Computed properties of Cr6CoAl (P4/mmm)

Cr6CoAl was derived from Fe6CoAl (P4/mmm) by replacing Fe by Cr.

Method
We optimised the atoms and lattice with plane-wave PBEsol in VASP, keeping the symmetry. For comparison we relaxed it with the machine-learned potential SevenNet-l3i5.

Computing times, on virtual CPUs of a shared Intel Xeon server
Method | k-points | One run
PBEsol (VASP) | 10×10×7 | not given
mBEEF (VASP) | 10×10×7 | not given
SevenNet-l3i5 | n/a | 1 s on 1 CPU
PBEsol+DMFT (w2dynamics) | 12×12×8 | 11 min on 16 CPUs
One run is the wall time to compute the 8-atom cell from scratch, at fixed geometry with those k-points, plus any analysis of its bands, orbitals and charges, which differs between methods. DMFT's k-points and times are for primitive cells, which can have fewer atoms, and one run covers its bands and all the iterations of its loop.

Bulk Cr6CoAl was computed with parallel spins. At its relaxed geometry under PBEsol, one antiparallel start ends within 15 meV per magnetic atom, so the true order is left open.

Properties
Property | Method and value
Formation energy (eV/atom) | SevenNet-l3i5 gives 0.035
Volume per atom (Å³) | SevenNet-l3i5 gives 12.24
Bulk modulus (GPa) | SevenNet-l3i5 gives 185

Dynamical mean-field theory (PBEsol+DMFT in w2dynamics; U = 7.3 eV and J = 0.88 eV on Co d; U = 4.5 eV and J = 0.7 eV on Cr d) describes the paramagnet at 600 K. Such results depend on U and J. The paramagnet is a metal whose quasiparticles are damped, so its mass enhancement is rough. It has a mass enhancement of 1.8 and unscreened d moments of up to 0.7 μB.

Stability
At 0 K, SevenNet-l3i5 finds it unstable, with imaginary vibration in a supercell of 64 atoms (down to 98i cm⁻¹). In PBEsol it is unstable against its elements.

Structure
data_Cr6CoAl
_symmetry_space_group_name_H-M 'P4/mmm'
_symmetry_Int_Tables_number 123
_cell_length_a 4.002
_cell_length_b 4.002
_cell_length_c 5.748
_cell_angle_alpha 90
_cell_angle_beta 90
_cell_angle_gamma 90
loop_
_atom_site_label
_atom_site_fract_x
_atom_site_fract_y
_atom_site_fract_z
Al1 0.5 0.5 0
Cr1 0 0 0
Cr2 0.5 0.5 0.5
Cr3 0 0.5 0.2603
Co1 0 0 0.5